Computed properties of PbGeBiAs (R3m)

This crystal was built from PbGePAs (R3m; itself made from GaP by substitution) by replacing P by Bi.

Method
The geometry is from rev-vdW-DF2 (VASP, 500 eV cutoff) under symmetry constraints. Single-point runs followed with r2SCAN (VASP).

Computing times, on virtual CPUs of a shared server
Method | k-points | One run
rev-vdW-DF2 (VASP) | 11×11×11 | 2.2 min on 2 CPUs
r2SCAN (VASP) | 11×11×11 | 5.2 min on 1 CPU
One run is the wall time to compute the 4-atom cell from scratch, at fixed geometry with those k-points, plus any analysis of its bands, orbitals and charges, which differs between methods.

An atom moved by 1.2 Å as the cell relaxed, so its bonds may not be those that it was built with. A machine-learned potential finds that this structure, once disturbed, distorts and gains at least 7 meV per atom. The density of states is a broadened average over interpolated bands, and can be 20% or more from the value at the Fermi level itself. The Fermi velocity is from interpolated bands, which at times puts it 10 to 20% too low.

Structure
The crystal is trigonal (R3m). Its primitive cell in POSCAR format:
PbGeBiAs
1.0
3.6545 0 0
-1.8273 -3.1649 0
0 2.1099 -10.0168
Bi Ge As Pb
1 1 1 1
Direct
0.5954 0.1909 0.7863
0.5007 0.0014 0.502
0.1263 0.2526 0.3789
0.0276 0.0551 0.0827

Properties
Property | rev-vdW-DF2 | r2SCAN
Formation energy (eV/atom) | 0.059 | n/a
Volume per atom (Å³) | 28.96 | n/a
Density of states at E_F (states/eV per atom) | 0.36 | 0.32
Mean Fermi velocity (10⁵ m/s) | 9.8 | 10.7

It has no band gap in rev-vdW-DF2, and the states at the Fermi level are mainly Bi p and Pb p.

Stability
In rev-vdW-DF2 it is unstable against its elements.